Computed properties of NaIrSe2 (P-3m1)

The starting structure is a calculated one, made by putting other elements into a structure from the Materials Project or the Crystallography Open Database and relaxing it with the learned potential PET-OMat.

The geometry is from r2SCAN (VASP, 520 eV cutoff) under symmetry constraints. Single-point runs followed with the hybrid HSE06 (VASP). Values from PBEsol (VASP) follow a separate relaxation.

Computing times, on virtual CPUs of a shared AMD EPYC server
Method | k-points | One run
r2SCAN (VASP) | 9×9×5 | not given
PBEsol (VASP) | 9×9×5 | not given
rSCAN (GPAW) | 9×9×5 | 3.1 min on 2 CPUs
TASK (GPAW) | 9×9×5 | 1.8 min on 2 CPUs
DSH (VASP) | 5×5×3 | not given
HSE06 (VASP) | 5×5×3 | not given
One run is the wall time to compute the 4-atom cell from scratch, at fixed geometry with those k-points, plus any analysis of its bands, orbitals and charges, which differs between methods. One run of DSH (VASP) leaves out the run for its permittivity.

Spin-orbit coupling is left out of the properties listed below, though the crystal holds Ir. For the thermal conductivity, force constants were fitted to randomly displaced supercells, with k-meshes of their own, for the phonons' Boltzmann equation with three-phonon, four-phonon and isotope scattering. The crystal is perfect, ordered and at its 0 K volume, and conduction and scattering by electrons are left out. With r2SCAN or PBEsol, half of about 90 measured crystals came within a fifth and nine in ten within a factor of 2, not counting the softest and most anharmonic, for which no value is given. Where no program gave Born charges under r2SCAN, PBEsol's were used, which in eleven tests changed a value by up to 4%. A learned potential lacks long-range dipole forces, and is typically 10 to 25% from DFT.

The crystal is trigonal (P-3m1). Its primitive cell in extended XYZ format, in Å:
4
Lattice="3.8199 0 0 -1.91 3.3082 0 0 0 6.4952" pbc="T T T"
Na 0 0 0
Se 0 2.205 2.015
Se 1.91 1.103 4.48
Ir 0 0 3.248

At 0 K, PBEsol finds no imaginary vibration at the zone centre.

Property | r2SCAN | HSE06 | PBEsol
Band gap (eV) | 1.10 | 1.80 | 0.69
Formation energy (eV/atom) | −0.756 | n/a | −0.604
Volume per atom (Å³) | 20.52 | n/a | 20.41
Mean lattice thermal conductivity at 300 K (W/(m K)) | 9.66 | n/a | n/a

In r2SCAN the gap is indirect; the valence edge is mainly Ir d and Se p; the conduction edge is mainly Ir d.